Relaxed structures: In6AlSb7

One point defect at a time was put into In6AlSb7: In vacancy (site 3 of 3); Sb vacancy (site 1 of 4). The perfect cell has 28 atoms. Its lattice was held, and the atoms relaxed.

In6AlSb7 (Imm2), relaxed in r2SCAN:
{"group": "Imm2", "cell": {"a": 4.599, "b": 32.178, "c": 6.492}, "sites": [["Al", "2b", 0, 0.5, 0.9978], ["In", "4d", 0, 0.0688, 0.9987], ["In", "4d", 0, 0.2143, 0.0017], ["In", "4d", 0, 0.3595, 0.001], ["Sb", "2a", 0, 0, 0.7233], ["Sb", "4d", 0, 0.1418, 0.7543], ["Sb", "4d", 0, 0.2868, 0.754], ["Sb", "4d", 0, 0.4326, 0.7548]]}

In6AlSb7 (Imm2), relaxed in PBEsol:
{"group": "Imm2", "cell": {"a": 4.577, "b": 32.004, "c": 6.456}, "sites": [["Al", "2b", 0, 0.5, 0.9985], ["In", "4d", 0, 0.0688, 0.9989], ["In", "4d", 0, 0.2143, 0.0014], ["In", "4d", 0, 0.3595, 0.0008], ["Sb", "2a", 0, 0, 0.7238], ["Sb", "4d", 0, 0.1418, 0.7542], ["Sb", "4d", 0, 0.2868, 0.7541], ["Sb", "4d", 0, 0.4325, 0.7545]]}

A neutral In vacancy (site 3 of 3) in In6AlSb7 (Imm2), 28-atom cell, relaxed in r2SCAN:
27
Lattice="4.599 0 -6.492 4.599 0 6.492 -2.2995 -16.0888 -3.246" pbc="T T T"
In 4.589 -11.634 -6.499
In 4.599 -2.264 -6.396
Sb 2.298 -11.698 -4.797
Sb 2.354 -6.775 -4.753
In 2.312 -14.208 -3.246
In 2.307 -9.249 -3.244
In 6.885 -9.155 -3.235
In 2.38 -4.329 -3.199
In 6.806 -4.323 -3.19
Sb 4.604 -0.531 -1.797
Sb -0.026 -14.038 -1.581
Sb 4.636 -13.98 -1.563
Sb -0.005 -9.247 -1.579
Sb -0.004 -4.538 -1.635
Sb 4.595 -9.025 -1.527
Sb 4.589 -3.751 -1.361
In 4.607 -11.513 -0.017
In -0.003 -6.855 -0.011
In 4.605 -6.535 0.1
Sb 2.527 -2.247 1.398
Sb 6.671 -2.229 1.397
Sb 2.295 -11.528 1.658
Sb 2.246 -6.732 1.722
In 2.301 -13.955 3.179
Al 2.32 -0.213 3.153
Al 6.89 -0.186 3.154
Sb 4.604 -0.112 4.662

A neutral In vacancy (site 3 of 3) in In6AlSb7 (Imm2), 28-atom cell, relaxed in PBEsol:
27
Lattice="4.5773 0 -6.4557 4.5773 0 6.4557 -2.2887 -16.0018 -3.2279" pbc="T T T"
In 4.578 -2.259 -6.338
Sb 2.288 -11.635 -4.766
Sb 2.336 -6.724 -4.722
In 2.3 -14.136 -3.238
In 2.3 -9.192 -3.235
In 6.851 -9.099 -3.226
In 2.389 -4.287 -3.17
In 6.756 -4.276 -3.162
Sb 4.581 -0.546 -1.757
Sb -0.027 -13.974 -1.571
Sb 4.612 -13.912 -1.553
Sb -0.004 -9.192 -1.568
Sb -0.003 -4.507 -1.634
Sb 4.574 -8.97 -1.512
Sb 4.569 -3.708 -1.299
In -0.011 -11.575 -0.017
In 4.588 -11.452 -0.028
In -0.005 -6.809 -0.006
In 4.582 -6.479 0.08
Sb 2.563 -2.246 1.347
Sb 6.593 -2.229 1.348
Sb 2.286 -11.468 1.649
Sb 2.238 -6.678 1.719
Al 2.3 -0.238 3.139
Al 6.865 -0.208 3.14
In 2.288 -13.889 3.157
Sb 4.581 -0.13 4.635

A neutral Sb vacancy (site 1 of 4) in In6AlSb7 (Imm2), 28-atom cell, relaxed in r2SCAN:
27
Lattice="4.599 0 -6.492 4.599 0 6.492 -2.2995 -16.0888 -3.246" pbc="T T T"
In 4.276 -6.936 -6.701
Al 0.018 -16.078 -6.504
In 4.604 -2.149 -6.451
Sb 2.318 -11.523 -4.842
Sb 2.206 -6.898 -4.811
In 2.325 -13.889 -3.254
In 2.478 -9.207 -3.174
In 2.352 -4.557 -3.209
In 6.786 -4.969 -3.138
Sb 4.599 -0.071 -1.756
Sb 0.027 -9.257 -1.732
Sb 4.881 -9.135 -1.723
Sb 0.015 -13.957 -1.584
Sb 4.644 -13.891 -1.605
Sb 0.007 -4.525 -1.599
Sb 4.482 -4.812 -1.37
In 4.648 -11.481 -0.077
In 0.034 -11.57 0.019
In 4.554 -2.317 0.032
In 4.233 -7.194 0.317
Sb 2.312 -16.008 1.467
Sb 2.36 -11.19 1.636
Sb 6.883 -2.19 1.683
Sb 2.269 -2.412 1.769
In 2.535 -8.4 2.833
In 2.339 -13.666 3.184
Al 2.298 -0.101 3.238

A neutral Sb vacancy (site 1 of 4) in In6AlSb7 (Imm2), 28-atom cell, relaxed in PBEsol:
27
Lattice="4.5773 0 -6.4557 4.5773 0 6.4557 -2.2887 -16.0018 -3.2279" pbc="T T T"
In 4.289 -6.893 -6.645
Al 0.015 -15.998 -6.461
In 4.588 -2.14 -6.408
Sb 2.304 -11.45 -4.812
Sb 2.188 -6.865 -4.799
In 2.315 -13.811 -3.245
In 2.341 -4.548 -3.182
In 2.478 -9.145 -3.147
In 6.731 -5.038 -3.123
Sb 0.008 -9.203 -1.75
Sb 4.907 -9.094 -1.743
Sb 4.576 -0.084 -1.733
Sb 0.014 -13.881 -1.569
Sb 4.624 -13.81 -1.588
Sb -0.01 -4.493 -1.605
Sb 4.458 -4.814 -1.343
In 4.615 -11.402 -0.087
In 0.04 -11.495 0.011
In 4.522 -2.328 0.044
In 4.202 -7.197 0.306
Sb 2.297 -15.909 1.471
Sb 2.351 -11.056 1.654
Sb 6.849 -2.191 1.677
Sb 2.254 -2.456 1.782
In 2.539 -8.22 2.773
In 2.326 -13.555 3.155
Al 2.283 -0.127 3.217
